Relaxed structures: MgTaRuIr

One point defect at a time was put into MgTaRuIr: Ta-on-Ru antisite; Ir-on-Ru antisite. The perfect cell has 32 atoms. Its lattice was held, and the atoms relaxed.

MgTaRuIr (F-43m), relaxed in SG4 (VASP):
{"group": "F-43m", "cell": {"a": 6.211}, "sites": [["Ir", "4c", 0.25, 0.25, 0.25], ["Mg", "4a", 0, 0, 0], ["Ru", "4d", 0.25, 0.25, 0.75], ["Ta", "4b", 0, 0, 0.5]]}

MgTaRuIr (F-43m), relaxed in r2SCAN+D3(BJ) (our DFT code):
{"group": "F-43m", "cell": {"a": 6.207}, "sites": [["Ir", "4c", 0.25, 0.25, 0.25], ["Mg", "4a", 0, 0, 0], ["Ru", "4d", 0.25, 0.25, 0.75], ["Ta", "4b", 0, 0, 0.5]]}

MgTaRuIr (F-43m), relaxed in PBE0 (our DFT code):
{"group": "F-43m", "cell": {"a": 6.216}, "sites": [["Ir", "4c", 0.25, 0.25, 0.25], ["Mg", "4a", 0, 0, 0], ["Ru", "4d", 0.25, 0.25, 0.75], ["Ta", "4b", 0, 0, 0.5]]}

A neutral Ta-on-Ru antisite in MgTaRuIr (F-43m), 32-atom cell, spin-polarized, relaxed in r2SCAN (our DFT code):
{"group": "F-43m", "cell": {"a": 12.469}, "sites": [["Ir", "4a", 0, 0, 0], ["Ir", "4b", 0, 0, 0.5], ["Ir", "24g", 0.001, 0.25, 0.75], ["Mg", "16e", 0.1221, 0.1221, 0.6221], ["Mg", "16e", 0.1258, 0.1258, 0.1258], ["Ru", "4c", 0.25, 0.25, 0.25], ["Ru", "24f", 0, 0, 0.2503], ["Ta", "4d", 0.25, 0.25, 0.75], ["Ta", "16e", 0.1229, 0.1229, 0.8771], ["Ta", "16e", 0.1259, 0.1259, 0.3741]]}

A neutral Ta-on-Ru antisite in MgTaRuIr (F-43m), 32-atom cell, spin-polarized, relaxed in PBEsol (our DFT code) (doubtful):
{"group": "F-43m", "cell": {"a": 12.419}, "sites": [["Ir", "4a", 0, 0, 0], ["Ir", "4b", 0, 0, 0.5], ["Ir", "24g", 0.0009, 0.25, 0.75], ["Mg", "16e", 0.1223, 0.1223, 0.6223], ["Mg", "16e", 0.1256, 0.1256, 0.1256], ["Ru", "4c", 0.25, 0.25, 0.25], ["Ru", "24f", 0, 0, 0.2504], ["Ta", "4d", 0.25, 0.25, 0.75], ["Ta", "16e", 0.1232, 0.1232, 0.8768], ["Ta", "16e", 0.1259, 0.1259, 0.3741]]}

A neutral Ta-on-Ru antisite in MgTaRuIr (F-43m), 32-atom cell, spin-polarized, relaxed in r2SCAN+D3(BJ) (our DFT code):
{"group": "F-43m", "cell": {"a": 12.415}, "sites": [["Ir", "4a", 0, 0, 0], ["Ir", "4b", 0, 0, 0.5], ["Ir", "24g", 0.0009, 0.25, 0.75], ["Mg", "16e", 0.1222, 0.1222, 0.6222], ["Mg", "16e", 0.1257, 0.1257, 0.1257], ["Ru", "4c", 0.25, 0.25, 0.25], ["Ru", "24f", 0, 0, 0.2504], ["Ta", "4d", 0.25, 0.25, 0.75], ["Ta", "16e", 0.1229, 0.1229, 0.8771], ["Ta", "16e", 0.1258, 0.1258, 0.3742]]}

A neutral Ir-on-Ru antisite in MgTaRuIr (F-43m), 32-atom cell, relaxed in r2SCAN (our DFT code):
{"group": "F-43m", "cell": {"a": 12.469}, "sites": [["Ir", "4a", 0, 0, 0], ["Ir", "4b", 0, 0, 0.5], ["Ir", "4d", 0.25, 0.25, 0.75], ["Ir", "24g", 0.0001, 0.25, 0.75], ["Mg", "16e", 0.1247, 0.1247, 0.6247], ["Mg", "16e", 0.1252, 0.1252, 0.1252], ["Ru", "4c", 0.25, 0.25, 0.25], ["Ru", "24f", 0, 0, 0.2498], ["Ta", "16e", 0.1243, 0.1243, 0.8757], ["Ta", "16e", 0.125, 0.125, 0.375]]}

A neutral Ir-on-Ru antisite in MgTaRuIr (F-43m), 32-atom cell, relaxed in PBEsol (our DFT code):
{"group": "F-43m", "cell": {"a": 12.419}, "sites": [["Ir", "4a", 0, 0, 0], ["Ir", "4b", 0, 0, 0.5], ["Ir", "4d", 0.25, 0.25, 0.75], ["Ir", "24g", 0.0001, 0.25, 0.75], ["Mg", "16e", 0.1246, 0.1246, 0.6246], ["Mg", "16e", 0.1252, 0.1252, 0.1252], ["Ru", "4c", 0.25, 0.25, 0.25], ["Ru", "24f", 0, 0, 0.2497], ["Ta", "16e", 0.1241, 0.1241, 0.8759], ["Ta", "16e", 0.125, 0.125, 0.375]]}

A neutral Ir-on-Ru antisite in MgTaRuIr (F-43m), 32-atom cell, relaxed in SG4 (VASP):
{"group": "F-43m", "cell": {"a": 12.422}, "sites": [["Ir", "4a", 0, 0, 0], ["Ir", "4b", 0, 0, 0.5], ["Ir", "4d", 0.25, 0.25, 0.75], ["Ir", "24g", 0.0001, 0.25, 0.75], ["Mg", "16e", 0.1246, 0.1246, 0.6246], ["Mg", "16e", 0.1252, 0.1252, 0.1252], ["Ru", "4c", 0.25, 0.25, 0.25], ["Ru", "24f", 0, 0, 0.2498], ["Ta", "16e", 0.1242, 0.1242, 0.8758], ["Ta", "16e", 0.125, 0.125, 0.375]]}

A neutral Ir-on-Ru antisite in MgTaRuIr (F-43m), 32-atom cell, relaxed in r2SCAN+D3(BJ) (our DFT code):
{"group": "F-43m", "cell": {"a": 12.415}, "sites": [["Ir", "4a", 0, 0, 0], ["Ir", "4b", 0, 0, 0.5], ["Ir", "4d", 0.25, 0.25, 0.75], ["Ir", "24g", 0.0001, 0.25, 0.75], ["Mg", "16e", 0.1246, 0.1246, 0.6246], ["Mg", "16e", 0.1252, 0.1252, 0.1252], ["Ru", "4c", 0.25, 0.25, 0.25], ["Ru", "24f", 0, 0, 0.2498], ["Ta", "16e", 0.1242, 0.1242, 0.8758], ["Ta", "16e", 0.125, 0.125, 0.375]]}
